Relaxed structures: Ge9C

Films of Ge9C with (010) faces were cut to different thicknesses. Each has the bulk's composition, and bare surfaces. The in-plane lattice was held at the bulk's, and all atoms relaxed.

Ge9C (Cm), relaxed in r2SCAN:
{"group": "Cm", "cell": {"a": 12.758, "b": 3.865, "c": 9.456, "beta": 119.4}, "sites": [["C", "2a", 0.1997, 0, 0.0463], ["Ge", "2a", 0.0287, 0, 0.0051], ["Ge", "2a", 0.0942, 0.5, 0.4059], ["Ge", "2a", 0.1043, 0.5, 0.6699], ["Ge", "2a", 0.2059, 0, 0.8377], ["Ge", "2a", 0.2796, 0.5, 0.1624], ["Ge", "2a", 0.2917, 0.5, 0.4303], ["Ge", "2a", 0.3934, 0, 0.593], ["Ge", "2a", 0.4077, 0, 0.8594], ["Ge", "2a", 0.4948, 0.5, 0.24]]}

The (010) surface of Ge9C (Cm), 3.9 Å film, relaxed in r2SCAN:
20
Lattice="11.5653 0.0032 0 -2.6134 9.0889 0 0 0 14.9288" pbc="T T F"
Ge 10.298 2.637 5.997
Ge 9.316 4.953 6.134
Ge 3.444 6.509 6.069
Ge -1.346 8.977 6.125
Ge -0.839 6.762 6.781
Ge 3.875 4.323 7.223
C 2.61 2.916 7.302
Ge 3.001 1.082 7.424
Ge 8.463 1.508 7.44
Ge 0.808 3.52 7.399
Ge 7.477 5.628 7.505
Ge 1.374 6.051 7.488
Ge 5.284 8.066 7.53
C 7.086 7.462 7.627
Ge 8.351 8.869 7.706
Ge 6.25 2.219 8.148
Ge 4.84 0.407 8.795
Ge 5.744 4.434 8.804
Ge 10.533 1.966 8.86
Ge 3.209 7.18 8.932

The (010) surface of Ge9C (Cm), 3.9 Å film, relaxed in PBEsol:
20
Lattice="11.5545 0 0 -2.6134 9.0834 0 0 0 14.9288" pbc="T T F"
Ge 10.365 2.536 5.977
Ge 9.346 4.894 6.125
Ge 3.411 6.548 6.123
Ge -1.35 9.007 6.088
Ge -0.889 6.776 6.819
Ge 3.859 4.343 7.237
C 2.607 2.919 7.337
Ge 3.016 1.083 7.432
Ge 8.423 1.515 7.369
Ge 0.792 3.525 7.384
Ge 7.487 5.624 7.496
Ge 5.262 8.066 7.544
Ge 1.339 6.057 7.559
C 7.077 7.461 7.592
Ge 8.33 8.885 7.692
Ge 6.195 2.234 8.11
Ge 4.876 0.353 8.804
Ge 10.495 2.007 8.806
Ge 5.734 4.466 8.841
Ge 3.281 7.077 8.951

The (010) surface of Ge9C (Cm), 5.8 Å film, relaxed in r2SCAN:
30
Lattice="11.5653 0.0032 0 -2.6134 9.0889 0 0 0 16.8575" pbc="T T F"
Ge 3.893 6.769 6.016
Ge 7.731 1.16 6.056
Ge 8.658 5.14 6.115
Ge -1.569 8.841 6.098
Ge 4.145 4.404 6.739
Ge -0.992 6.537 6.828
Ge 9.321 2.866 6.862
C 2.829 3.071 6.876
Ge 2.928 1.166 6.996
Ge 5.834 8.045 6.989
Ge 4.919 0.436 8.429
Ge 7.05 1.851 8.429
Ge -0.487 2.155 8.429
Ge 1.637 3.493 8.429
Ge 5.93 4.078 8.429
Ge 7.794 5.75 8.429
Ge 0.8 5.913 8.429
Ge 3.093 7.076 8.429
C 7.17 7.659 8.429
Ge 8.857 8.791 8.429
Ge 2.928 1.166 9.861
Ge 5.834 8.045 9.868
Ge 9.321 2.866 9.996
C 2.829 3.071 9.982
Ge -0.992 6.537 10.029
Ge 4.145 4.404 10.119
Ge 8.658 5.14 10.742
Ge 7.731 1.16 10.801
Ge 3.893 6.769 10.841
Ge -1.569 8.841 10.759

The (010) surface of Ge9C (Cm), 5.8 Å film, relaxed in PBEsol:
30
Lattice="11.5545 0 0 -2.6134 9.0834 0 0 0 16.8575" pbc="T T F"
Ge 3.895 6.772 6
Ge 7.699 1.152 6.052
Ge 8.584 5.134 6.097
Ge -1.603 8.837 6.098
Ge 4.154 4.411 6.744
Ge 9.287 2.879 6.907
C 2.857 3.056 6.869
Ge -1.043 6.517 6.873
Ge 2.909 1.146 7.017
Ge 5.825 8.044 7.003
Ge 4.945 0.42 8.429
Ge 7.083 1.849 8.429
Ge -0.46 2.148 8.429
Ge 1.681 3.493 8.429
Ge 5.951 4.077 8.429
Ge 7.821 5.774 8.429
Ge 0.811 5.923 8.429
Ge 3.173 7.047 8.429
C 7.165 7.665 8.429
Ge 8.855 8.773 8.429
Ge 2.909 1.146 9.84
Ge 5.825 8.044 9.855
Ge 9.287 2.879 9.951
C 2.857 3.056 9.989
Ge -1.043 6.517 9.985
Ge 4.154 4.411 10.113
Ge 7.699 1.152 10.806
Ge 8.584 5.134 10.761
Ge -1.603 8.837 10.759
Ge 3.895 6.772 10.858

The (010) surface of Ge9C (Cm), 7.7 Å film, relaxed in r2SCAN:
40
Lattice="11.5653 0.0032 0 -2.6134 9.0889 0 0 0 18.7862" pbc="T T F"
Ge 7.848 1.069 5.957
Ge 3.986 6.709 5.956
Ge -1.628 8.863 6.183
Ge 8.573 5.177 6.285
Ge 2.919 1.25 6.925
Ge 9.276 2.832 6.876
Ge 4.104 4.424 6.908
Ge -1.055 6.581 6.89
C 2.734 3.121 7.002
Ge 5.901 7.954 7.017
Ge 2.806 7.253 8.126
Ge 4.798 0.539 8.228
Ge 6.907 1.837 8.24
Ge 0.789 5.881 8.35
Ge 1.492 3.519 8.424
Ge -0.595 2.187 8.513
Ge 5.897 4.044 8.457
Ge 8.714 8.818 8.453
Ge 7.692 5.744 8.613
C 7.053 7.663 8.611
Ge 3.216 1.198 10.173
C 2.577 3.116 10.175
Ge 4.238 4.272 10.333
Ge 3.881 6.733 10.273
Ge -1.193 8.587 10.329
Ge 7.879 1.338 10.437
Ge 5.968 8.065 10.362
Ge -0.182 6.38 10.546
Ge 9.274 5.085 10.559
Ge 9.896 2.71 10.66
Ge 1.426 3.408 11.769
C 7.21 7.667 11.785
Ge 6.034 2.038 11.897
Ge 7.395 5.796 11.861
Ge 2.187 7.374 11.911
Ge 8.58 8.97 11.878
Ge 4.097 0.631 12.501
Ge 5.461 4.32 12.603
Ge -0.49 2.163 12.831
Ge 0.759 5.611 12.829

The (010) surface of Ge9C (Cm), 7.7 Å film, relaxed in PBEsol:
40
Lattice="11.5545 0 0 -2.6134 9.0834 0 0 0 18.7862" pbc="T T F"
Ge 7.883 1 5.903
Ge 4.035 6.711 5.931
Ge -1.693 8.893 6.234
Ge 8.479 5.186 6.338
Ge 9.233 2.828 6.877
Ge 4.092 4.439 6.919
Ge 2.9 1.245 6.958
C 2.731 3.126 6.994
Ge -1.143 6.604 6.969
Ge 5.944 7.925 7.031
Ge 2.832 7.233 8.082
Ge 4.852 0.542 8.174
Ge 6.996 1.819 8.199
Ge 0.779 5.894 8.344
Ge 1.471 3.523 8.406
Ge 5.926 4.019 8.428
Ge -0.62 2.188 8.527
Ge 8.685 8.795 8.527
Ge 7.694 5.751 8.71
C 7.028 7.654 8.668
Ge 3.224 1.21 10.076
C 2.557 3.113 10.118
Ge 4.214 4.253 10.259
Ge 3.851 6.73 10.259
Ge 7.862 1.352 10.442
Ge 5.942 8.065 10.38
Ge -1.157 8.561 10.359
Ge 9.323 5.084 10.613
Ge -0.088 6.36 10.587
Ge 9.916 2.691 10.704
Ge 5.941 2.062 11.817
Ge 1.473 3.383 11.755
Ge 7.371 5.787 11.828
C 7.202 7.667 11.792
Ge 2.149 7.37 11.909
Ge 8.562 8.98 11.867
Ge 4.009 0.644 12.448
Ge 5.391 4.352 12.552
Ge -0.436 2.17 12.856
Ge 0.799 5.542 12.884
